Relaxed structures: Sr2ZrNbO6

In Sr2ZrNbO6, every Nb atom was replaced by Ti or Ta. Each began in the structure of Sr2ZrNbO6, and the atoms and the lattice relaxed within its symmetry.

Sr2ZrNbO6 (Fm-3m), unstable to distortion according to a learned potential, relaxed in r2SCAN (our DFT code):
{"group": "Fm-3m", "cell": {"a": 8.183}, "sites": [["Nb", "4b", 0, 0, 0.5], ["O", "24e", 0, 0, 0.2545], ["Sr", "8c", 0.25, 0.25, 0.25], ["Zr", "4a", 0, 0, 0]]}

Sr2ZrNbO6 (Fm-3m), unstable to distortion according to a learned potential, relaxed in PBEsol+U (VASP):
{"group": "Fm-3m", "cell": {"a": 8.149}, "sites": [["Nb", "4b", 0, 0, 0.5], ["O", "24e", 0, 0, 0.2546], ["Sr", "8c", 0.25, 0.25, 0.25], ["Zr", "4a", 0, 0, 0]]}

Sr2ZrNbO6 (Fm-3m), unstable to distortion according to a learned potential, relaxed in vdW-DF3-opt2 (Quantum ESPRESSO):
{"group": "Fm-3m", "cell": {"a": 8.183}, "sites": [["Nb", "4b", 0, 0, 0.5], ["O", "24e", 0, 0, 0.2544], ["Sr", "8c", 0.25, 0.25, 0.25], ["Zr", "4a", 0, 0, 0]]}

Sr2ZrNbO6 (Fm-3m), unstable to distortion according to a learned potential, relaxed in HSE06 (our DFT code):
{"group": "Fm-3m", "cell": {"a": 8.156}, "sites": [["Nb", "4b", 0, 0, 0.5], ["O", "24e", 0, 0, 0.2548], ["Sr", "8c", 0.25, 0.25, 0.25], ["Zr", "4a", 0, 0, 0]]}

Sr2ZrTiO6 (Fm-3m), unstable to distortion according to a learned potential, relaxed in r2SCAN (our DFT code):
{"group": "Fm-3m", "cell": {"a": 8.049}, "sites": [["O", "24e", 0, 0, 0.2574], ["Sr", "8c", 0.25, 0.25, 0.25], ["Ti", "4b", 0, 0, 0.5], ["Zr", "4a", 0, 0, 0]]}

Sr2ZrTiO6 (Fm-3m), unstable to distortion according to a learned potential, relaxed in PBEsol+U (VASP):
{"group": "Fm-3m", "cell": {"a": 8.053}, "sites": [["O", "24e", 0, 0, 0.2563], ["Sr", "8c", 0.25, 0.25, 0.25], ["Ti", "4b", 0, 0, 0.5], ["Zr", "4a", 0, 0, 0]]}

Sr2ZrTiO6 (Fm-3m), unstable to distortion according to a learned potential, relaxed in vdW-DF3-opt2 (Quantum ESPRESSO):
{"group": "Fm-3m", "cell": {"a": 8.052}, "sites": [["O", "24e", 0, 0, 0.2573], ["Sr", "8c", 0.25, 0.25, 0.25], ["Ti", "4b", 0, 0, 0.5], ["Zr", "4a", 0, 0, 0]]}

Sr2ZrTiO6 (Fm-3m), unstable to distortion according to a learned potential, relaxed in HSE06 (our DFT code):
{"group": "Fm-3m", "cell": {"a": 8.026}, "sites": [["O", "24e", 0, 0, 0.2574], ["Sr", "8c", 0.25, 0.25, 0.25], ["Ti", "4b", 0, 0, 0.5], ["Zr", "4a", 0, 0, 0]]}

Sr2ZrTaO6 (Fm-3m), unstable to distortion according to a learned potential, relaxed in PBEsol (our DFT code):
{"group": "Fm-3m", "cell": {"a": 8.147}, "sites": [["O", "24e", 0, 0, 0.2551], ["Sr", "8c", 0.25, 0.25, 0.25], ["Ta", "4b", 0, 0, 0.5], ["Zr", "4a", 0, 0, 0]]}

Sr2ZrTaO6 (Fm-3m), unstable to distortion according to a learned potential, relaxed in PBEsol+U (VASP):
{"group": "Fm-3m", "cell": {"a": 8.156}, "sites": [["O", "24e", 0, 0, 0.255], ["Sr", "8c", 0.25, 0.25, 0.25], ["Ta", "4b", 0, 0, 0.5], ["Zr", "4a", 0, 0, 0]]}

Sr2ZrTaO6 (Fm-3m), unstable to distortion according to a learned potential, relaxed in vdW-DF3-opt2 (Quantum ESPRESSO):
{"group": "Fm-3m", "cell": {"a": 8.185}, "sites": [["O", "24e", 0, 0, 0.255], ["Sr", "8c", 0.25, 0.25, 0.25], ["Ta", "4b", 0, 0, 0.5], ["Zr", "4a", 0, 0, 0]]}

Sr2ZrTaO6 (Fm-3m), unstable to distortion according to a learned potential, relaxed in HSE06 (our DFT code):
{"group": "Fm-3m", "cell": {"a": 8.162}, "sites": [["O", "24e", 0, 0, 0.2553], ["Sr", "8c", 0.25, 0.25, 0.25], ["Ta", "4b", 0, 0, 0.5], ["Zr", "4a", 0, 0, 0]]}
